Relaxed structures: Mg3Bi2

In Mg3Bi2, one Mg atom in 18 (6-fold site) was replaced by Cu, Ag or Sb. All runs used one cell of 30 atoms, in which the atoms and the lattice relaxed.

Cu substituting for Mg (6-fold site) in Mg3Bi2 (P-3m1), 1 in 18, relaxed in PBEsol (VASP):
{"group": "P-31m", "cell": {"a": 8.048, "c": 14.48}, "sites": [["Bi", "6k", 0, 0.3186, 0.1041], ["Bi", "6k", 0, 0.3361, 0.6101], ["Cu", "1a", 0, 0, 0], ["Mg", "1b", 0, 0, 0.5], ["Mg", "2c", "1/3", "2/3", 0], ["Mg", "2d", "1/3", "2/3", 0.5], ["Mg", "6k", 0, 0.3284, 0.3115], ["Mg", "6k", 0, 0.3451, 0.8192]]}

Ag substituting for Mg (6-fold site) in Mg3Bi2 (P-3m1), 1 in 18, relaxed in PBEsol (VASP):
{"group": "P-31m", "cell": {"a": 8.085, "c": 14.507}, "sites": [["Ag", "1a", 0, 0, 0], ["Bi", "6k", 0, 0.3312, 0.6096], ["Bi", "6k", 0, 0.3339, 0.1075], ["Mg", "1b", 0, 0, 0.5], ["Mg", "2c", "1/3", "2/3", 0], ["Mg", "2d", "1/3", "2/3", 0.5], ["Mg", "6k", 0, 0.3313, 0.8189], ["Mg", "6k", 0, 0.3364, 0.3133]]}

Sb substituting for Mg (6-fold site) in Mg3Bi2 (P-3m1), 1 in 18, relaxed in PBEsol (VASP):
{"group": "P-31m", "cell": {"a": 8.124, "c": 14.66}, "sites": [["Bi", "6k", 0, 0.3323, 0.6085], ["Bi", "6k", 0, 0.3425, 0.1093], ["Mg", "1b", 0, 0, 0.5], ["Mg", "2c", "1/3", "2/3", 0], ["Mg", "2d", "1/3", "2/3", 0.5], ["Mg", "6k", 0, 0.3211, 0.8123], ["Mg", "6k", 0, 0.3356, 0.316], ["Sb", "1a", 0, 0, 0]]}
